PdAu2Cu2Zn2 (C2/m)

The starting structure is a calculated one from the Alexandria database (agm004555495).

How was it computed?
r2SCAN: meta-GGA DFT (our DFT code), gave the structure
PBEsol: plane-wave DFT (our DFT code), relaxed for itself
PET-OMAD-S: machine-learned potential, relaxed for itself

Computing times, on virtual CPUs of a shared Intel Xeon server
Method | k-points | One run
r2SCAN (our DFT code) | 10×10×6 | 2.4 min on 2 CPUs
r2SCAN (GPAW) | 10×10×6 | not given
PBEsol (our DFT code) | 10×10×6 | 2.1 min on 2 CPUs
r2SCAN+SOC (our DFT code) | 10×10×6 | 3.4 min on 4 CPUs
HSE06 (our DFT code) | 10×10×6 | 2.3 min on 8 CPUs
PET-OMAD-S | n/a | under 1 s on 1 CPU
One run is the wall time to compute the 7-atom cell from scratch, at fixed geometry with those k-points, plus any analysis of its bands, orbitals and charges, which differs between methods.

The density of states is a broadened average over interpolated bands, and can be 20% or more from the value at the Fermi level itself.

Where are the atoms?
{"space_group": "C2/m (No. 12)", "abc_angstrom": [8.557, 3.712, 6.404], "angles": [90, 97.76, 90], "sites": [["Cu", "4i", 0.4199, 0, 0.2693], ["Zn", "4i", 0.7121, 0, 0.1412], ["Pd", "2a", 0, 0, 0], ["Au", "4i", 0.1374, 0, 0.4177]]}

What is known of its stability?
At 0 K, PBEsol finds no imaginary vibration at the zone centre.

What does the calculation predict?
Property | r2SCAN | PBEsol | PET-OMAD-S
Formation energy (eV/atom) | −0.201 | −0.198 | −0.212
Volume per atom (Å³) | 14.40 | 14.12 | 14.07
Bulk modulus (GPa) | n/a | 157 | 148
Density of states at E_F (states/eV per atom) | 0.28 | 0.30 | n/a
Shear modulus (GPa) | n/a | 34 | 33
Debye temperature from elasticity (K) | n/a | 229 | 223
Highest phonon at Γ (cm⁻¹) | n/a | 195 | 193

It has no band gap in r2SCAN. It has none in HSE06 either.